Relaxed structures: Ru5Pt

Films of Ru5Pt with (010) faces were cut to different thicknesses. Each has the bulk's composition, and bare surfaces. Indices refer to the conventional cell of the ordered crystal (Pmmn). On the hexagonal axes of the simpler crystal in which Ru and Pt aren't told apart, (010) is of the type {0001}. The in-plane lattice was held at the bulk's, and all atoms relaxed.

Ru5Pt (Pmmn), relaxed in PBEsol (VASP):
{"group": "Pmmn", "origin": 2, "cell": {"a": 2.707, "b": 12.86, "c": 4.682}, "sites": [["Pt", "2a", 0.25, 0.25, 0.4161], ["Ru", "2b", 0.25, 0.75, 0.084], ["Ru", "4e", 0.25, 0.0811, 0.0815], ["Ru", "4e", 0.25, 0.5798, 0.4161]]}

The (010) surface of Ru5Pt (Pmmn), 6.4 Å film, relaxed in r2SCAN (VASP):
6
Lattice="4.7119 0 0 0 2.7242 0 0 0 17.3838" pbc="T T F"
Ru 1.883 1.362 6.533
Ru 4.407 0 6.595
Pt 2.748 0 8.692
Ru 0.388 1.362 8.692
Ru 4.407 0 10.789
Ru 1.883 1.362 10.851

The (010) surface of Ru5Pt (Pmmn), 6.4 Å film, relaxed in PBEsol (VASP):
6
Lattice="4.6818 0 0 0 2.7073 0 0 0 17.3838" pbc="T T F"
Ru 1.879 1.354 6.547
Ru 4.372 0 6.605
Pt 2.73 0 8.692
Ru 0.385 1.354 8.692
Ru 4.372 0 10.779
Ru 1.879 1.354 10.837

The (010) surface of Ru5Pt (Pmmn), 12.9 Å film, relaxed in r2SCAN (VASP):
12
Lattice="4.7119 0 0 0 2.7242 0 0 0 23.8163" pbc="T T F"
Ru 1.889 1.362 6.51
Ru 4.411 0 6.571
Pt 2.753 0 8.648
Ru 0.4 1.362 8.659
Ru 4.322 0 10.857
Ru 1.966 1.362 10.883
Ru 2.746 0 12.933
Ru 0.39 1.362 12.959
Ru 4.312 0 15.157
Pt 1.959 1.362 15.169
Ru 0.301 1.362 17.246
Ru 2.823 0 17.306

The (010) surface of Ru5Pt (Pmmn), 12.9 Å film, relaxed in PBEsol (VASP):
12
Lattice="4.6818 0 0 0 2.7073 0 0 0 23.8163" pbc="T T F"
Ru 1.888 1.354 6.541
Ru 4.38 0 6.597
Pt 2.737 0 8.669
Ru 0.399 1.354 8.679
Ru 4.298 0 10.859
Ru 1.952 1.354 10.884
Ru 2.729 0 12.932
Ru 0.384 1.354 12.957
Ru 4.283 0 15.137
Pt 1.945 1.354 15.147
Ru 0.302 1.354 17.219
Ru 2.794 0 17.275

The (010) surface of Ru5Pt (Pmmn), 19.3 Å film, relaxed in r2SCAN (VASP):
18
Lattice="4.7119 0 0 0 2.7242 0 0 0 30.2488" pbc="T T F"
Ru 1.883 1.362 6.493
Ru 4.398 0 6.553
Pt 2.75 0 8.631
Ru 0.395 1.362 8.64
Ru 4.324 0 10.833
Ru 1.964 1.362 10.856
Ru 2.753 0 12.913
Ru 0.387 1.362 12.929
Ru 4.317 0 15.124
Pt 1.962 1.362 15.124
Ru 2.753 0 17.336
Ru 0.387 1.362 17.319
Ru 4.324 0 19.416
Ru 1.964 1.362 19.392
Pt 2.75 0 21.618
Ru 0.395 1.362 21.608
Ru 4.398 0 23.696
Ru 1.883 1.362 23.756

The (010) surface of Ru5Pt (Pmmn), 19.3 Å film, relaxed in PBEsol (VASP):
18
Lattice="4.6818 0 0 0 2.7073 0 0 0 30.2488" pbc="T T F"
Ru 1.88 1.354 6.544
Ru 4.364 0 6.6
Pt 2.732 0 8.672
Ru 0.391 1.354 8.68
Ru 4.297 0 10.856
Ru 1.95 1.354 10.878
Ru 2.736 0 12.929
Ru 0.383 1.354 12.945
Ru 4.29 0 15.124
Pt 1.95 1.354 15.124
Ru 2.736 0 17.32
Ru 0.383 1.354 17.303
Ru 4.297 0 19.393
Ru 1.95 1.354 19.371
Pt 2.732 0 21.577
Ru 0.391 1.354 21.569
Ru 4.364 0 23.649
Ru 1.88 1.354 23.705
